Relaxed structures: Si2GeN4

The amount of S in Si2GeN4 was varied, by putting it in place of one N atom (site 2 of 4) in cells of 28 and 14 atoms. In each cell the atoms and the lattice relaxed.

Si2GeN4 (P21/m), relaxed in PBEsol+D3(BJ) (SIESTA):
{"group": "P2_1/m", "cell": {"a": 7.734, "b": 2.964, "c": 7.773, "beta": 119.55}, "sites": [["Ge", "2e", 0.2344, 0.25, 0.8299], ["N", "2e", 0.0389, 0.75, 0.3384], ["N", "2e", 0.3065, 0.75, 0.9859], ["N", "2e", 0.3317, 0.25, 0.3044], ["N", "2e", 0.3373, 0.25, 0.661], ["Si", "2e", 0.1766, 0.25, 0.4081], ["Si", "2e", 0.4074, 0.75, 0.2409]]}

S substituting for N (site 2 of 4) in Si2GeN4 (P21/m), 6.25% S, relaxed in PBE (Quantum ESPRESSO):
28
Lattice="0 0 6.09 8.0127 0.0524 0 -3.9608 6.8066 -3.045" pbc="T T T"
N -1.349 6.742 -2.333
N 1.457 2.043 -0.761
Si -0.171 2.737 -0.761
N 0.183 4.455 -0.761
S 5.06 4.899 -0.761
Si 1.787 5.117 -0.761
Ge -0.778 6.018 -0.761
Ge 5.464 1.209 0.752
Si 2.314 1.641 0.754
N -0.984 2.253 0.764
N 3.935 2.325 0.763
N 2.503 4.748 0.805
N -1.349 6.742 0.811
Si 4.083 4.03 0.904
N 5.315 0.064 2.284
N 1.463 2.056 2.284
Si -0.166 2.744 2.284
N 0.034 4.484 2.284
N 4.964 4.549 2.284
Si 1.623 5.205 2.284
Ge -1.475 5.615 2.284
Si 4.083 4.03 3.664
Ge 5.464 1.209 3.816
Si 2.314 1.641 3.814
N -0.984 2.253 3.803
N 3.935 2.325 3.804
N 2.503 4.748 3.762
N 5.496 0.146 5.329

S substituting for N (site 2 of 4) in Si2GeN4 (P21/m), 6.25% S, relaxed in PBEsol+D3(BJ) (SIESTA):
28
Lattice="0 0 6.051 7.9349 0.0418 0 -3.9308 6.7214 -3.0255" pbc="T T T"
N -1.274 6.682 -2.333
N 1.44 2.007 -0.756
Si -0.194 2.657 -0.756
N 0.173 4.35 -0.756
Si 1.786 4.987 -0.756
S 4.887 5.081 -0.756
Ge -0.818 5.876 -0.756
N 1.323 6.739 -0.756
Si 2.306 1.65 0.745
N 3.929 2.317 0.748
Ge 5.389 1.148 0.753
N -1 2.193 0.762
N 2.456 4.631 0.825
N -1.274 6.682 0.82
Si 4.074 4.018 0.874
N 1.451 2.025 2.269
Si -0.19 2.681 2.269
N -0.002 4.41 2.269
N 4.943 4.531 2.269
Si 1.583 5.1 2.269
Ge -1.448 5.569 2.269
Si 4.074 4.018 3.665
N 2.456 4.631 3.714
Ge 5.389 1.148 3.785
Si 2.306 1.65 3.794
N -1 2.193 3.777
N 3.929 2.317 3.79
N 5.436 0.115 5.295
